Relaxed structures: CrPAs

Films of CrPAs with (100) faces were cut to different thicknesses. Each has the bulk's composition, and bare surfaces. Indices refer to the conventional cell of the ordered crystal (C2/m). The in-plane lattice was held at the bulk's, and all atoms relaxed.

The (100) surface of CrPAs (C2/m), 3.6 Å film, relaxed in PBEsol (doubtful):
6
Lattice="3.0754 0 0 0 7.162 0 0 0 15.2725" pbc="T T F"
As 1.538 2.683 6.56
P 0 6.573 6.82
Cr 0 4.363 7.367
Cr 1.538 0.684 7.905
P 1.538 5.637 8.453
As 0 2.364 8.713

The (100) surface of CrPAs (C2/m), 7.3 Å film, relaxed in PBEsol (doubtful):
12
Lattice="3.0754 0 0 0 7.162 0 0 0 18.917" pbc="T T F"
As 1.538 2.6 6.47
P 0 6.703 6.928
Cr 0 4.39 7.065
Cr 1.538 0.666 8.27
P 1.538 5.458 8.365
As 0 2.677 8.741
As 0 0.256 10.176
Cr 1.538 2.267 10.647
P 1.538 4.636 10.552
Cr 0 5.704 11.852
P 0 3.392 11.989
As 1.538 0.332 12.447

The (100) surface of CrPAs (C2/m), 10.9 Å film, relaxed in PBEsol (doubtful):
18
Lattice="3.0754 0 0 0 7.162 0 0 0 22.5614" pbc="T T F"
As 1.538 2.619 6.443
P 0 6.707 6.918
Cr 0 4.399 7.066
Cr 1.538 0.66 8.275
P 1.538 5.457 8.369
As 0 2.678 8.712
As 0 0.251 10.133
P 1.538 4.651 10.533
Cr 1.538 2.293 10.629
Cr 0 5.687 11.933
P 0 3.329 12.028
As 1.538 0.567 12.429
As 1.538 5.302 13.849
P 0 2.523 14.193
Cr 0 0.158 14.287
Cr 1.538 3.581 15.495
P 1.538 1.274 15.644
As 0 5.361 16.118

The (100) surface of CrPAs (C2/m), 14.6 Å film, relaxed in PBEsol (doubtful):
24
Lattice="3.0754 0 0 0 7.162 0 0 0 26.2059" pbc="T T F"
As 1.538 2.617 6.445
P 0 6.706 6.913
Cr 0 4.398 7.068
Cr 1.538 0.661 8.275
P 1.538 5.459 8.363
As 0 2.678 8.712
As 0 0.252 10.126
P 1.538 4.644 10.519
Cr 1.538 2.296 10.638
Cr 0 5.68 11.928
P 0 3.333 12.035
As 1.538 0.572 12.414
As 1.538 5.294 13.791
P 0 2.532 14.171
Cr 0 0.185 14.278
Cr 1.538 3.57 15.568
P 1.538 1.221 15.687
As 0 5.614 16.08
As 0 3.187 17.494
P 1.538 0.406 17.843
Cr 1.538 5.204 17.931
Cr 0 1.467 19.138
P 0 6.321 19.292
As 1.538 3.248 19.761
